Orthorhombic KScSeTe from first principles

This crystal was built from KInSeTe (Ima2; itself made from TlInTe2 by substitution) by replacing In by Sc.

Structure relaxed by PBE in a DFT program. Also run on that structure: the hybrid HSE06. Relaxed separately: the machine-learned potential SevenNet-0+D3(BJ).

Computing times, on virtual CPUs of a shared Intel Xeon (Granite Rapids) server
Method | k-points | One run
PBE | 4×4×4 | 70 s on 1 CPU
HSE06 | 3×3×3 | 3.4 min on 2 CPUs
SevenNet-0+D3(BJ) | n/a | under 1 s on 1 CPU
One run is the wall time to compute the 8-atom cell from scratch, at fixed geometry with those k-points, plus any analysis of its bands, orbitals and charges, which differs between methods.

The HSE06 k-mesh misses a band edge, which was reached by a step of 0.41 eV along the PBE bands. Spin-orbit coupling is left out of the properties listed below, though the crystal holds Te.

{"space_group": "Ima2 (No. 46)", "abc_angstrom": [7.286, 8.551, 8.554], "angles": [90, 90, 90], "sites": [["K", "4a", 0, 0, 0.7481], ["Se", "4b", 0.75, 0.1565, 0.411], ["Sc", "4a", 0, 0, 0.2633], ["Te", "4b", 0.25, 0.1723, 0.0776]]}

Sc has 2 Se at 2.59 and 2 Te at 2.83 Å.

Property | PBE | HSE06 | SevenNet-0+D3(BJ)
Band gap (eV) | 1.56 | 2.45 | n/a
Formation energy (eV/atom) | −1.290 | n/a | −1.337
Volume per atom (Å³) | 33.31 | n/a | 30.15
Bulk modulus (GPa) | 17 | n/a | 18
Harmonic-mean electron mass (m_e) | 1.163 | n/a | n/a
Harmonic-mean hole mass (m_e) | 0.88 | n/a | n/a
Shear modulus (GPa) | 7 | n/a | 5
Debye temperature from elasticity (K) | 141 | n/a | 115
Highest TO phonon at Γ (cm⁻¹) | 301 | n/a | 265

In PBE the gap is direct; the valence edge is mainly Te p; the conduction edge is mainly Sc d.

At 0 K, PBE finds no imaginary vibration at the zone centre, though SevenNet-0+D3(BJ) finds it unstable, with imaginary vibration in a supercell of 64 atoms (down to 35i cm⁻¹).